Relaxed structures: Ba2TiRuO6

In Ba2TiRuO6, every Ba atom was replaced by Ca, Sr or Pb. Each began in the structure of Ba2TiRuO6, and the atoms and the lattice relaxed within its symmetry.

Pb2TiRuO6 (Pmm2), held on the lattice of Ba2TiRuO6, spin-polarized, relaxed in PBEsol (VASP):
{"group": "Pmm2", "cell": {"a": 3.967, "b": 7.999, "c": 3.968}, "sites": [["O", "1a", 0, 0, 0.4606], ["O", "1b", 0, 0.5, 0.4657], ["O", "1c", 0.5, 0, 0.9788], ["O", "1d", 0.5, 0.5, 0.9858], ["O", "2h", 0.5, 0.2461, 0.4729], ["Pb", "2g", 0, 0.2454, 0.0566], ["Ru", "1d", 0.5, 0.5, 0.4912], ["Ti", "1c", 0.5, 0, 0.5188]]}
